Relaxed structures: CsKIn2O2

In CsKIn2O2, every In atom was replaced by Li or Tl. Each began in the structure of CsKIn2O2, and the atoms and the lattice relaxed within its symmetry.

CsKIn2O2 (Cm), relaxed in N12 (VASP):
{"group": "Cm", "cell": {"a": 13.869, "b": 3.574, "c": 6.451, "beta": 105.56}, "sites": [["Cs", "2a", 0.0015, 0, 0.0027], ["In", "2a", 0.2634, 0.5, 0.1909], ["In", "2a", 0.4539, 0, 0.4817], ["K", "2a", 0.2376, 0, 0.677], ["O", "2a", 0.3554, 0.5, 0.5295], ["O", "2a", 0.3586, 0, 0.1497]]}

CsKIn2O2 (Cm), relaxed in r2SCAN+D3(BJ) (our DFT code):
{"group": "Cm", "cell": {"a": 13.834, "b": 3.545, "c": 6.417, "beta": 105.95}, "sites": [["Cs", "2a", 0.0013, 0, 0.0013], ["In", "2a", 0.2625, 0.5, 0.1913], ["In", "2a", 0.4557, 0, 0.4817], ["K", "2a", 0.2361, 0, 0.6782], ["O", "2a", 0.3574, 0.5, 0.5309], ["O", "2a", 0.3576, 0, 0.1482]]}

CsKLi2O2 (Cm), relaxed in PBEsol (our DFT code):
{"group": "Cm", "cell": {"a": 11.04, "b": 3.522, "c": 6.486, "beta": 122.87}, "sites": [["Cs", "2a", 0.4581, 0.5, 0.9637], ["K", "2a", 0.2938, 0.5, 0.3382], ["Li", "2a", 0.1296, 0.5, 0.553], ["Li", "2a", 0.1537, 0, 0.7761], ["O", "2a", 0.1333, 0.5, 0.8544], ["O", "2a", 0.161, 0, 0.4832]]}

CsKLi2O2 (Cm), relaxed in r2SCAN (our DFT code):
{"group": "Cm", "cell": {"a": 11.173, "b": 3.532, "c": 6.541, "beta": 123.24}, "sites": [["Cs", "2a", 0.0435, 0, 0.0369], ["K", "2a", 0.2064, 0, 0.6622], ["Li", "2a", 0.3491, 0.5, 0.2274], ["Li", "2a", 0.3677, 0, 0.4438], ["O", "2a", 0.3365, 0.5, 0.512], ["O", "2a", 0.3674, 0, 0.1492]]}

CsKLi2O2 (Cm), relaxed in N12 (VASP):
{"group": "Cm", "cell": {"a": 11.209, "b": 3.529, "c": 6.499, "beta": 122.4}, "sites": [["Cs", "2a", 0.0417, 0, 0.0358], ["K", "2a", 0.2111, 0, 0.667], ["Li", "2a", 0.3469, 0.5, 0.2246], ["Li", "2a", 0.368, 0, 0.4441], ["O", "2a", 0.3381, 0.5, 0.5154], ["O", "2a", 0.3647, 0, 0.1447]]}

CsKLi2O2 (Cm), relaxed in r2SCAN+D3(BJ) (our DFT code):
{"group": "Cm", "cell": {"a": 11.018, "b": 3.509, "c": 6.513, "beta": 123.89}, "sites": [["Cs", "2a", 0.0445, 0, 0.0368], ["K", "2a", 0.2015, 0, 0.6579], ["Li", "2a", 0.3497, 0.5, 0.2276], ["Li", "2a", 0.3687, 0, 0.4459], ["O", "2a", 0.3361, 0.5, 0.5111], ["O", "2a", 0.37, 0, 0.1522]]}

CsKTl2O2 (Cm), relaxed in PBEsol (our DFT code) (doubtful: two programs disagree under PBEsol):
{"group": "Cm", "cell": {"a": 13.738, "b": 3.685, "c": 6.367, "beta": 106.28}, "sites": [["Cs", "2a", 0.493, 0.5, 0.999], ["K", "2a", 0.2485, 0, 0.6894], ["O", "2a", 0.3565, 0, 0.122], ["O", "2a", 0.3568, 0.5, 0.5506], ["Tl", "2a", 0.2539, 0.5, 0.1882], ["Tl", "2a", 0.4618, 0, 0.4821]]}

CsKTl2O2 (Cm), relaxed in r2SCAN (our DFT code) (doubtful: two programs disagree under PBEsol):
{"group": "Cm", "cell": {"a": 13.984, "b": 3.718, "c": 6.417, "beta": 106.18}, "sites": [["Cs", "2a", 0.4931, 0.5, 0.9985], ["K", "2a", 0.2506, 0, 0.6924], ["O", "2a", 0.356, 0.5, 0.5467], ["O", "2a", 0.3561, 0, 0.1252], ["Tl", "2a", 0.255, 0.5, 0.1888], ["Tl", "2a", 0.4597, 0, 0.4799]]}

CsKTl2O2 (Cm), relaxed in N12 (VASP):
{"group": "Cm", "cell": {"a": 14.002, "b": 3.742, "c": 6.435, "beta": 106.28}, "sites": [["Cs", "2a", 0.4915, 0.5, 0.9987], ["K", "2a", 0.2533, 0, 0.6933], ["O", "2a", 0.3553, 0.5, 0.5489], ["O", "2a", 0.3564, 0, 0.1223], ["Tl", "2a", 0.2554, 0.5, 0.1886], ["Tl", "2a", 0.4586, 0, 0.4797]]}

CsKTl2O2 (Cm), relaxed in r2SCAN+D3(BJ) (our DFT code):
{"group": "Cm", "cell": {"a": 13.742, "b": 3.691, "c": 6.379, "beta": 106.24}, "sites": [["Cs", "2a", 0.006, 0, 0.0023], ["K", "2a", 0.2523, 0.5, 0.3096], ["O", "2a", 0.143, 0, 0.452], ["O", "2a", 0.144, 0.5, 0.8747], ["Tl", "2a", 0.0376, 0.5, 0.519], ["Tl", "2a", 0.2466, 0, 0.8109]]}

CsKLi2O2 (Cm), held on the lattice of CsKIn2O2, relaxed in HSE06 (our DFT code):
{"group": "Cm", "cell": {"a": 13.942, "b": 3.572, "c": 6.544, "beta": 104.94}, "sites": [["Cs", "2a", 0.0161, 0, 0.0206], ["K", "2a", 0.2366, 0.5, 0.2824], ["Li", "2a", 0.1209, 0.5, 0.5651], ["Li", "2a", 0.1688, 0, 0.7688], ["O", "2a", 0.1422, 0, 0.4611], ["O", "2a", 0.1449, 0.5, 0.8704]]}

CsKLi2O2 (Cm), held on the lattice of CsKIn2O2, relaxed in PBEsol (our DFT code):
{"group": "Cm", "cell": {"a": 13.736, "b": 3.54, "c": 6.393, "beta": 105.9}, "sites": [["Cs", "2a", 0.4856, 0.5, 0.9836], ["K", "2a", 0.2596, 0, 0.7107], ["Li", "2a", 0.3272, 0.5, 0.2264], ["Li", "2a", 0.3843, 0, 0.4405], ["O", "2a", 0.3535, 0, 0.1258], ["O", "2a", 0.3603, 0.5, 0.5446]]}

CsKLi2O2 (Cm), held on the lattice of CsKIn2O2, relaxed in r2SCAN (our DFT code):
{"group": "Cm", "cell": {"a": 13.994, "b": 3.569, "c": 6.461, "beta": 105.64}, "sites": [["Cs", "2a", 0.4854, 0.5, 0.9831], ["K", "2a", 0.2621, 0, 0.7138], ["Li", "2a", 0.3287, 0.5, 0.2279], ["Li", "2a", 0.3816, 0, 0.4374], ["O", "2a", 0.3527, 0, 0.1275], ["O", "2a", 0.3601, 0.5, 0.5419]]}

CsKLi2O2 (Cm), held on the lattice of CsKIn2O2, relaxed in N12 (VASP):
{"group": "Cm", "cell": {"a": 13.866, "b": 3.575, "c": 6.448, "beta": 105.58}, "sites": [["Cs", "2a", 0.4858, 0.5, 0.9812], ["K", "2a", 0.2619, 0, 0.7154], ["Li", "2a", 0.3299, 0.5, 0.2277], ["Li", "2a", 0.3802, 0, 0.4379], ["O", "2a", 0.3543, 0, 0.1281], ["O", "2a", 0.3583, 0.5, 0.5412]]}

CsKLi2O2 (Cm), held on the lattice of CsKIn2O2, relaxed in r2SCAN+D3(BJ) (our DFT code):
{"group": "Cm", "cell": {"a": 13.828, "b": 3.546, "c": 6.416, "beta": 105.91}, "sites": [["Cs", "2a", 0.4877, 0.5, 0.9853], ["K", "2a", 0.2598, 0, 0.7115], ["Li", "2a", 0.3277, 0.5, 0.2266], ["Li", "2a", 0.3826, 0, 0.4386], ["O", "2a", 0.3518, 0, 0.1263], ["O", "2a", 0.3609, 0.5, 0.5432]]}
